Monoclinic ZrW2AlC4 from first principles

This crystal was derived from ZrW2TiC4 (C2/m; itself made from ZrWC2 by substitution) by replacing Ti by Al.

VASP relaxed the cell in r2SCAN, with PBE PAW potentials (C, Al, Zr_sv, W_sv), a 520 eV cutoff, Gaussian smearing of 0.1 eV. A copy was also relaxed with the machine-learned potential SevenNet-0.

Computing times, on virtual CPUs of a shared Intel Xeon server
Method | k-points | One run
r2SCAN (VASP) | 12×12×7 | 4.2 min on 6 CPUs
LAK (VASP) | 12×12×7 | 6.1 min on 6 CPUs
SevenNet-0 | n/a | under 1 s on 1 CPU
One run is the wall time to compute the 8-atom cell from scratch, at fixed geometry with those k-points, plus any analysis of its bands, orbitals and charges, which differs between methods.

The formation energy's elemental references include diamond-cubic C. The density of states is a broadened average over interpolated bands, and can be 20% or more from the value at the Fermi level itself.

The crystal is monoclinic (C2/m). Its primitive cell in fractional coordinates:
a, b, c = 5.524, 5.524, 5.319 Å; α, β, γ = 98.91°, 98.91°, 32.45°
C 0.3686 0.3686 0.1379
C 0.1252 0.1252 0.3901
C 0.8748 0.8748 0.6099
C 0.6314 0.6314 0.8621
Al 0.5 0.5 0.5
Zr 0 0 0
W 0.7485 0.7485 0.2532
W 0.2515 0.2515 0.7468

Method | Formation energy (eV/atom) | Volume per atom (Å³) | Bulk modulus (GPa) | Density of states at E_F (states/eV per atom)
r2SCAN | −0.209 | 10.74 | n/a | 0.29
SevenNet-0 | −0.171 | 11.06 | 306 | n/a

It has no band gap in r2SCAN, and the states at the Fermi level are mainly W d.

At 0 K, SevenNet-0 finds it unstable, with imaginary vibration at the zone centre (down to 114i cm⁻¹).